Relaxed structures from a DFT study of Cr on Hf's site in HfZrO4 (Cmmm)

They can include metastable forms and reference structures, such as a clean host or a free molecule. Learned potentials proposed many of the starting structures, and made any amorphous part.

A periodic cell (CrHf11O48Zr12, charge -1, net moment 3 μB), relaxed in DD-RSH-CAM:
72
Lattice="6.855 -6.8707 0 -6.855 -6.8707 0 0 0 -9.7154" pbc="T T T"
Cr 0 -13.735 -9.711
Hf -3.427 -10.301 -9.708
O -1.334 -10.29 -9.708
O 1.336 -10.29 -9.708
Hf 3.428 -10.301 -9.708
O -4.8 -6.866 -9.709
O -2.121 -6.866 -9.708
Hf 0.001 -6.866 -9.708
O 2.123 -6.866 -9.708
O 4.802 -6.866 -9.709
O -1.334 -3.442 -9.708
O 1.336 -3.442 -9.708
O 0.001 -12.426 -8.129
Zr 0.001 -10.358 -8.099
O -3.435 -8.977 -8.088
O 3.437 -8.977 -8.088
O 0.001 -8.2 -8.092
Zr -3.487 -6.866 -8.11
Zr 3.489 -6.865 -8.11
O 0 -5.531 -8.092
O -3.435 -4.754 -8.087
O 3.437 -4.754 -8.087
Zr 0.001 -3.372 -8.1
O 0.001 -1.305 -8.132
Hf 0.001 -13.736 -6.52
Hf -3.427 -10.3 -6.472
O -1.33 -10.313 -6.471
O 1.332 -10.312 -6.471
Hf 3.428 -10.3 -6.472
O -4.758 -6.867 -6.461
O -2.105 -6.866 -6.479
Hf 0.001 -6.866 -6.485
O 2.107 -6.866 -6.48
O 4.76 -6.867 -6.461
O -1.329 -3.417 -6.471
O 1.331 -3.417 -6.472
O 0.001 -12.408 -4.851
Zr 0.001 -10.321 -4.851
Zr -3.405 -6.866 -4.851
Zr 3.407 -6.866 -4.851
O 0.001 -5.536 -4.851
O -3.416 -4.756 -4.851
O 3.418 -4.756 -4.851
Zr 0.001 -3.411 -4.851
O -3.416 -8.976 -4.85
O 3.418 -8.976 -4.849
O 0.001 -8.196 -4.85
O 0.001 -1.324 -4.848
Hf 0.001 -13.738 -3.185
Hf -3.427 -10.302 -3.229
O -1.33 -10.316 -3.229
O 1.331 -10.316 -3.229
Hf 3.429 -10.302 -3.229
O -4.758 -6.864 -3.24
O -2.106 -6.866 -3.222
Hf 0.001 -6.866 -3.217
O 2.107 -6.866 -3.222
O 4.759 -6.864 -3.24
O -1.33 -3.42 -3.229
O 1.331 -3.419 -3.229
O 0.001 -12.429 -1.566
Zr 0.001 -10.359 -1.601
O -3.435 -8.978 -1.614
O 3.437 -8.977 -1.614
O 0.001 -8.201 -1.609
Zr -3.487 -6.866 -1.591
Zr 3.488 -6.866 -1.591
O 0.001 -5.532 -1.609
O -3.435 -4.755 -1.613
O 3.437 -4.754 -1.613
Zr 0.001 -3.373 -1.601
O 0.001 -1.305 -1.572

A periodic cell (CrHf11O48Zr12, charge -2, net moment 4 μB), relaxed in DD-RSH-CAM:
72
Lattice="6.855 -6.8707 0 -6.855 -6.8707 0 0 0 -9.7154" pbc="T T T"
Zr 0.012 -10.352 -8.098
O -3.423 -9.007 -8.115
O 3.449 -9.008 -8.114
O 0.012 -8.202 -8.108
Zr -3.455 -6.893 -8.137
Zr 3.481 -6.892 -8.138
O 0.012 -5.558 -8.113
O -3.425 -4.777 -8.105
O 3.452 -4.778 -8.105
Zr 0.013 -3.391 -8.125
O 0.013 -1.363 -8.071
O 0.012 -12.315 -7.901
O -1.334 -10.268 -6.467
O 1.36 -10.268 -6.468
O -4.731 -6.91 -6.487
O -2.086 -6.893 -6.49
Hf 0.013 -6.885 -6.504
O 2.112 -6.893 -6.49
O 4.756 -6.91 -6.487
O -1.321 -3.466 -6.495
O 1.347 -3.466 -6.494
Hf -3.417 -3.45 -6.488
Hf 3.442 -3.449 -6.49
Hf 0.013 -0.02 -6.521
O 0.013 -12.419 -4.873
Zr 0.013 -10.342 -4.871
O -3.428 -9.005 -4.864
O 3.454 -9.004 -4.863
O 0.013 -8.22 -4.871
Zr -3.393 -6.897 -4.873
Zr 3.418 -6.897 -4.873
O 0.013 -5.571 -4.877
O -3.428 -4.788 -4.883
O 3.453 -4.787 -4.883
Zr 0.013 -3.449 -4.873
O 0.012 -1.373 -4.873
O -1.322 -10.328 -3.252
O 1.348 -10.328 -3.252
O -4.731 -6.882 -3.261
O -2.085 -6.898 -3.256
O 2.111 -6.898 -3.256
O 4.756 -6.881 -3.26
Hf -3.413 -3.47 -3.257
O -1.335 -3.526 -3.278
O 1.36 -3.525 -3.279
Hf 3.438 -3.47 -3.255
Hf 0.013 -6.91 -3.243
Hf 0.013 -0.033 -3.226
O 0.013 -1.477 -1.845
O 0.013 -12.428 -1.676
Zr 0.013 -10.4 -1.624
O -3.425 -9.014 -1.641
O 3.452 -9.014 -1.642
O 0.013 -8.233 -1.633
Zr -3.456 -6.901 -1.611
Zr 3.481 -6.901 -1.609
O 0.013 -5.59 -1.639
O -3.424 -4.786 -1.633
O 3.449 -4.786 -1.633
Zr 0.014 -3.439 -1.649
O -1.323 -10.329 -0.011
O 1.349 -10.329 -0.01
O -4.704 -6.895 -0.015
O -2.084 -6.895 -0.016
Hf 0.013 -6.897 -0.015
O 2.108 -6.896 -0.016
O 4.73 -6.896 -0.015
Hf -3.415 -3.459 -0.017
O -1.324 -3.464 -0.021
O 1.349 -3.464 -0.021
Hf 3.44 -3.46 -0.017
Cr 0.014 -0.025 -0.016

A periodic cell (CrHf11O48Zr12, charge -3, net moment 5 μB), relaxed in DD-RSH-CAM:
72
Lattice="6.855 -6.8707 0 -6.855 -6.8707 0 0 0 -9.7154" pbc="T T T"
O 1.327 -10.295 -9.713
O 4.759 -6.872 -9.714
O 1.327 -3.45 -9.713
Zr -0.003 -10.354 -8.096
O -3.447 -8.99 -8.094
O 3.449 -8.991 -8.095
O 0 -8.194 -8.097
Zr -3.479 -6.872 -8.121
Zr 3.482 -6.872 -8.122
O 0 -5.55 -8.097
O -3.447 -4.754 -8.095
O 3.449 -4.753 -8.095
Zr -0.003 -3.39 -8.096
O -0.002 -12.338 -7.957
O -0.002 -1.407 -7.956
O -1.333 -10.263 -6.463
O 1.334 -10.263 -6.465
O -4.749 -6.872 -6.469
O -2.095 -6.872 -6.483
Hf 0.001 -6.872 -6.488
O 2.097 -6.872 -6.479
O 4.75 -6.872 -6.464
O -1.333 -3.482 -6.463
O 1.334 -3.481 -6.465
Hf -3.428 -3.436 -6.476
Hf 3.427 -3.437 -6.477
Hf 0.001 -0.001 -6.508
O 0.001 -12.394 -4.858
Zr 0.001 -10.316 -4.858
O -3.437 -8.986 -4.859
O 3.438 -8.986 -4.857
O 0.001 -8.194 -4.858
Zr -3.405 -6.872 -4.858
Zr 3.406 -6.872 -4.858
O 0.001 -5.55 -4.858
O -3.437 -4.758 -4.859
O 3.439 -4.758 -4.857
Zr 0.001 -3.428 -4.858
O 0.001 -1.35 -4.858
O -1.332 -10.263 -3.252
O 1.335 -10.263 -3.253
O -4.749 -6.872 -3.252
O -1.332 -3.481 -3.251
O 1.335 -3.482 -3.253
O -2.095 -6.872 -3.237
Hf 0 -6.872 -3.228
O 2.097 -6.872 -3.233
O 4.751 -6.872 -3.248
Hf -3.426 -3.437 -3.239
Hf 3.429 -3.436 -3.24
Hf 0.001 -0.001 -3.208
O 0.003 -12.337 -1.76
O 0.004 -1.407 -1.76
Zr 0.004 -10.354 -1.621
O -3.447 -8.991 -1.621
O 3.448 -8.99 -1.621
O 0.002 -8.194 -1.619
Zr -3.481 -6.872 -1.594
Zr 3.481 -6.872 -1.595
O 0.002 -5.55 -1.619
O -3.447 -4.753 -1.621
O 3.448 -4.754 -1.622
Zr 0.004 -3.39 -1.621
O -1.326 -10.295 -0.003
O -4.758 -6.872 -0.002
O -2.102 -6.872 -0.001
Hf 0.001 -6.872 0
O 2.104 -6.872 0
Hf -3.427 -3.437 -0.001
O -1.326 -3.45 -0.003
Hf 3.428 -3.437 0
Cr 0.001 -0.001 0

A periodic cell (CrHf11O48Zr12, charge -4, net moment 4 μB), relaxed in DD-RSH-CAM:
72
Lattice="6.855 -6.8707 0 -6.855 -6.8707 0 0 0 -9.7154" pbc="T T T"
O 1.424 -10.237 -9.689
O 2.104 -6.875 -9.714
O 1.311 -3.448 -9.714
Hf 3.412 -3.433 -9.714
Zr -0.009 -10.362 -8.156
O -3.476 -8.983 -8.088
O 3.482 -8.986 -8.088
O -0.004 -8.186 -8.105
Zr -3.481 -6.871 -8.117
Zr 3.488 -6.873 -8.119
O 0.001 -5.554 -8.094
O -3.417 -4.76 -8.094
O 3.423 -4.757 -8.094
Zr -0.004 -3.392 -8.085
O -0.008 -12.358 -7.969
O -0.001 -1.407 -7.95
Hf 0.001 -13.736 -6.507
Hf -3.41 -10.309 -6.477
Hf 3.408 -10.308 -6.478
O -4.75 -6.86 -6.464
O -2.094 -6.884 -6.485
Hf 0.001 -6.884 -6.49
O 2.095 -6.884 -6.483
O 4.752 -6.862 -6.457
O -1.334 -3.49 -6.459
O 1.334 -3.489 -6.459
O -1.361 -10.268 -6.433
O 1.359 -10.271 -6.443
O 0.001 -12.41 -4.859
Zr 0.001 -10.322 -4.856
O -3.457 -8.981 -4.858
O 3.459 -8.982 -4.86
O 0.001 -8.189 -4.858
Zr -3.404 -6.873 -4.857
Zr 3.405 -6.873 -4.859
O 0 -5.561 -4.858
O -3.418 -4.765 -4.859
O 3.42 -4.765 -4.858
Zr 0.001 -3.43 -4.858
O 0.001 -1.353 -4.859
O -1.361 -10.269 -3.287
O 1.367 -10.267 -3.294
O -4.749 -6.864 -3.259
O 4.751 -6.862 -3.252
O -1.332 -3.487 -3.256
O 1.335 -3.488 -3.257
Hf 0 -13.736 -3.209
Hf -3.406 -10.308 -3.238
Hf 3.412 -10.308 -3.239
O -2.094 -6.884 -3.233
Hf 0.001 -6.883 -3.225
O 2.096 -6.883 -3.231
O 0.009 -12.357 -1.754
O 0.004 -1.404 -1.76
Zr 0.011 -10.36 -1.563
O -3.479 -8.985 -1.628
O 3.476 -8.984 -1.627
O 0.006 -8.185 -1.611
Zr -3.487 -6.872 -1.597
Zr 3.483 -6.871 -1.6
O 0.001 -5.553 -1.621
O -3.422 -4.758 -1.622
O 3.42 -4.758 -1.621
Zr 0.005 -3.39 -1.631
Cr 0.001 -13.735 -0.001
O -1.422 -10.236 -0.002
O -4.76 -6.862 0
O -2.103 -6.875 -0.002
Hf 0.001 -6.871 0
O 4.762 -6.862 0
Hf -3.411 -3.433 -0.002
O -1.31 -3.448 -0.002

A periodic cell (CrHf11O48Zr12, charge +2), relaxed in HSE06:
72
Lattice="6.855 -6.8707 0 -6.855 -6.8707 0 0 0 -9.7154" pbc="T T T"
Hf 0 -6.87 -9.71
O -0.009 -12.494 -8.303
O -0.009 -1.247 -8.303
Zr -0.016 -10.331 -8.125
O -3.45 -8.96 -8.107
O 3.444 -8.958 -8.121
O -0.021 -8.202 -8.099
O -0.021 -5.539 -8.1
O -3.45 -4.78 -8.107
O 3.444 -4.783 -8.12
Zr -0.016 -3.41 -8.126
Zr -3.328 -6.871 -8.029
Zr 3.348 -6.87 -8.049
Hf 6.832 -6.87 -6.578
O -1.338 -10.358 -6.494
O 1.32 -10.348 -6.504
Hf 3.419 -10.302 -6.483
O -4.784 -6.87 -6.524
Hf -0.005 -6.871 -6.475
O 2.087 -6.87 -6.469
O 4.758 -6.87 -6.503
O -1.338 -3.383 -6.494
O 1.319 -3.393 -6.504
Hf 3.419 -3.438 -6.483
O -2.117 -6.87 -6.449
O 0 -12.442 -4.87
Zr -0.003 -10.329 -4.867
O -3.432 -8.974 -4.864
O 3.397 -8.973 -4.864
O -0.005 -8.209 -4.865
Zr -3.541 -6.87 -4.862
Zr 3.467 -6.87 -4.867
O -0.005 -5.532 -4.864
O -3.431 -4.767 -4.864
O 3.397 -4.768 -4.864
Zr -0.004 -3.412 -4.867
O 0 -1.298 -4.87
O -2.114 -6.871 -3.277
Hf -0.002 -6.87 -3.267
O 2.09 -6.87 -3.26
O -1.337 -10.361 -3.233
O 1.32 -10.35 -3.223
Hf 3.42 -10.304 -3.245
O -4.788 -6.87 -3.203
O 4.76 -6.87 -3.229
Hf 6.832 -6.87 -3.244
O -1.337 -3.379 -3.232
O 1.32 -3.39 -3.222
Hf 3.419 -3.437 -3.245
Zr -3.326 -6.87 -1.701
Zr 3.352 -6.87 -1.677
Zr -0.016 -10.292 -1.609
O -3.448 -8.959 -1.622
O 3.444 -8.956 -1.609
O -0.02 -8.2 -1.631
O -0.021 -5.542 -1.63
O -3.448 -4.782 -1.622
O 3.444 -4.784 -1.609
Zr -0.016 -3.45 -1.607
O -0.008 -12.513 -1.415
O -0.008 -1.226 -1.413
O -1.349 -10.275 -0.01
O 1.326 -10.283 -0.01
Hf 3.415 -10.317 -0.007
Cr -6.603 -6.869 -0.049
O -4.951 -6.87 -0.006
O -2.137 -6.871 -0.009
O 2.103 -6.87 -0.009
O 4.906 -6.87 -0.005
O -1.349 -3.465 -0.01
O 1.326 -3.458 -0.01
Hf 3.415 -3.424 -0.008

A periodic cell (CrHf11O48Zr12, charge +1, net moment 1 μB), relaxed in HSE06:
72
Lattice="6.855 -6.8707 0 -6.855 -6.8707 0 0 0 -9.7154" pbc="T T T"
O -0.027 -12.5 -8.288
O 0.053 -1.302 -8.196
Zr -0.005 -10.324 -8.131
O -3.444 -8.981 -8.103
O 3.453 -8.963 -8.125
O -0.011 -8.208 -8.107
Zr -3.439 -6.881 -8.084
O -0.004 -5.547 -8.108
O -3.45 -4.778 -8.111
O 3.451 -4.791 -8.131
Zr 0.008 -3.403 -8.116
Zr 3.324 -6.877 -8.047
O -1.332 -10.359 -6.508
O 1.33 -10.347 -6.51
O -4.788 -6.854 -6.492
O -2.131 -6.876 -6.495
Hf -0.041 -6.864 -6.482
O 2.078 -6.875 -6.471
O 4.747 -6.872 -6.508
Hf 3.429 -3.45 -6.487
Hf -3.423 -3.444 -6.489
O -1.332 -3.408 -6.497
O 1.337 -3.433 -6.486
Hf -0.022 -0.033 -6.54
O -0.019 -12.433 -4.868
Zr 0.001 -10.333 -4.877
O -3.414 -8.983 -4.876
O 3.414 -8.975 -4.878
O -0.031 -8.21 -4.876
Zr -3.48 -6.874 -4.869
Zr 3.471 -6.874 -4.87
O -0.031 -5.539 -4.865
O -3.414 -4.766 -4.865
O 3.414 -4.774 -4.863
Zr 0.002 -3.416 -4.863
O -0.018 -1.317 -4.873
Hf -3.423 -10.304 -3.251
O 1.337 -10.316 -3.255
Hf 3.429 -10.299 -3.254
Hf -0.041 -6.884 -3.257
O 2.078 -6.875 -3.27
Hf -0.022 -13.716 -3.198
O -1.332 -10.34 -3.244
O -4.789 -6.896 -3.248
O -2.13 -6.874 -3.245
O 4.747 -6.879 -3.233
O -1.332 -3.39 -3.232
O 1.331 -3.402 -3.23
Zr -3.439 -6.868 -1.657
Zr 3.325 -6.872 -1.694
Zr 0.008 -10.348 -1.626
O -3.45 -8.971 -1.629
O 3.451 -8.958 -1.61
O -0.004 -8.201 -1.632
O -0.012 -5.54 -1.635
O -3.445 -4.769 -1.638
O 3.454 -4.786 -1.616
Zr -0.006 -3.424 -1.608
O 0.052 -12.445 -1.547
O -0.027 -1.25 -1.452
Hf -3.429 -10.297 -0.013
O -1.338 -10.288 -0.019
O 1.338 -10.284 -0.009
Cr -6.688 -6.876 -0.011
O -4.885 -6.875 -0.012
O -2.145 -6.875 -0.013
Hf -0.035 -6.875 -0.014
O 2.105 -6.874 -0.013
O 4.92 -6.875 -0.012
Hf -3.429 -3.452 -0.012
O -1.338 -3.461 -0.006
O 1.339 -3.466 -0.016

A periodic cell (CrHf11O48Zr12, charge +2), relaxed in DD-RSH-CAM:
72
Lattice="6.855 -6.8707 0 -6.855 -6.8707 0 0 0 -9.7154" pbc="T T T"
Hf -0.04 -6.856 -9.681
O -0.016 -12.531 -8.351
O -0.025 -1.255 -8.298
Zr -3.509 -6.871 -8.152
Zr 0.009 -10.313 -8.13
O -3.422 -8.99 -8.096
O 3.441 -8.958 -8.115
O 0.012 -8.208 -8.101
O 0.011 -5.537 -8.095
O -3.423 -4.753 -8.096
O 3.442 -4.785 -8.115
Zr 0.008 -3.398 -8.124
Zr 3.306 -6.871 -8.014
Hf -0.003 -0.021 -6.659
O -1.307 -10.363 -6.502
O 1.324 -10.359 -6.5
Hf -3.417 -10.308 -6.489
O -4.798 -6.868 -6.499
O -2.124 -6.872 -6.473
Hf -0.071 -6.869 -6.487
O 2.085 -6.872 -6.457
O 4.759 -6.866 -6.513
Hf -3.415 -3.437 -6.489
O -1.31 -3.39 -6.492
O 1.327 -3.39 -6.491
O -0.019 -12.449 -4.892
Zr 0.011 -10.31 -4.875
O -3.407 -8.985 -4.862
O 3.423 -8.969 -4.861
O -0.019 -8.21 -4.865
Zr -3.435 -6.87 -4.871
Zr 3.478 -6.871 -4.87
O -0.019 -5.534 -4.865
O -3.41 -4.757 -4.859
O 3.424 -4.773 -4.858
Zr 0.011 -3.44 -4.872
O -0.019 -1.297 -4.901
Hf -0.004 -0.003 -3.408
O -2.121 -6.871 -3.258
Hf -0.074 -6.87 -3.283
O 2.086 -6.87 -3.271
O -1.302 -10.37 -3.219
O 1.322 -10.36 -3.223
Hf -3.416 -10.303 -3.239
O -4.827 -6.874 -3.219
O 4.786 -6.873 -3.203
Hf -3.415 -3.435 -3.239
O -1.301 -3.362 -3.216
O 1.323 -3.374 -3.221
Zr 3.294 -6.871 -1.705
Zr 0.011 -10.165 -1.611
O -3.412 -8.987 -1.633
O 3.435 -8.953 -1.613
O 0.017 -8.173 -1.63
Zr -3.498 -6.87 -1.58
O 0.017 -5.557 -1.633
O -3.413 -4.754 -1.636
O 3.438 -4.788 -1.616
Zr 0.012 -3.557 -1.603
O -0.022 -12.536 -1.238
O -0.013 -1.192 -1.202
Cr 6.591 -6.839 -0.119
Hf -3.423 -10.295 -0.005
O -1.318 -10.274 -0.018
O 1.332 -10.28 -0.019
O -4.754 -6.866 -0.014
O -2.09 -6.87 -0.009
O 2.133 -6.869 -0.007
O 4.966 -6.86 -0.008
O -1.319 -3.472 -0.017
O 1.334 -3.469 -0.015
Hf -3.421 -3.449 -0.005

A periodic cell (CrHf11O48Zr12, charge +1, net moment 1 μB), relaxed in DD-RSH-CAM:
72
Lattice="6.855 -6.8707 0 -6.855 -6.8707 0 0 0 -9.7154" pbc="T T T"
O 0 -12.507 -8.312
O -0.002 -1.254 -8.277
Zr 0.01 -10.32 -8.128
O -3.43 -8.995 -8.104
O 3.444 -8.958 -8.117
O 0.01 -8.206 -8.109
Zr -3.516 -6.876 -8.147
O 0.009 -5.544 -8.105
O -3.431 -4.757 -8.105
O 3.446 -4.793 -8.119
Zr 0.01 -3.404 -8.129
Zr 3.301 -6.876 -8.022
Hf -0.002 -0.011 -6.557
O -1.314 -10.36 -6.506
O 1.329 -10.354 -6.501
Hf -3.417 -10.31 -6.491
O -4.793 -6.873 -6.494
O -2.126 -6.876 -6.486
Hf -0.075 -6.876 -6.484
O 2.087 -6.876 -6.469
O 4.751 -6.872 -6.518
Hf -3.416 -3.444 -6.491
O -1.315 -3.394 -6.503
O 1.33 -3.4 -6.499
O -0.023 -12.445 -4.869
Zr 0.006 -10.336 -4.87
O -3.408 -8.991 -4.869
O 3.422 -8.974 -4.869
O -0.024 -8.212 -4.868
Zr -3.435 -6.876 -4.871
Zr 3.486 -6.875 -4.872
O -0.024 -5.539 -4.869
O -3.408 -4.761 -4.869
O 3.422 -4.777 -4.869
Zr 0.006 -3.426 -4.87
O -0.023 -1.305 -4.872
O -2.125 -6.875 -3.254
Hf -0.075 -6.873 -3.26
O 2.088 -6.875 -3.272
O -1.314 -10.36 -3.231
O 1.33 -10.354 -3.236
Hf -3.417 -10.309 -3.248
O -4.795 -6.874 -3.246
O 4.751 -6.874 -3.223
Hf -3.416 -3.443 -3.248
O -1.314 -3.39 -3.233
O 1.33 -3.396 -3.238
Hf -0.002 -0.014 -3.228
Zr 3.3 -6.876 -1.716
Zr 0.01 -10.296 -1.612
O -3.428 -8.994 -1.635
O 3.443 -8.957 -1.622
O 0.011 -8.206 -1.632
Zr -3.516 -6.876 -1.594
O 0.011 -5.54 -1.634
O -3.43 -4.757 -1.634
O 3.446 -4.794 -1.62
Zr 0.01 -3.424 -1.609
O -0.004 -12.52 -1.417
O -0.001 -1.236 -1.447
Hf -3.424 -10.306 -0.012
O -1.324 -10.29 -0.013
O 1.338 -10.279 -0.014
O -4.775 -6.878 -0.012
O -2.111 -6.873 -0.013
Hf -0.047 -6.859 -0.007
O 2.144 -6.874 -0.012
O 5.019 -6.882 -0.008
Cr 6.643 -6.858 -0.038
O -1.326 -3.454 -0.013
O 1.339 -3.466 -0.013
Hf -3.423 -3.446 -0.012
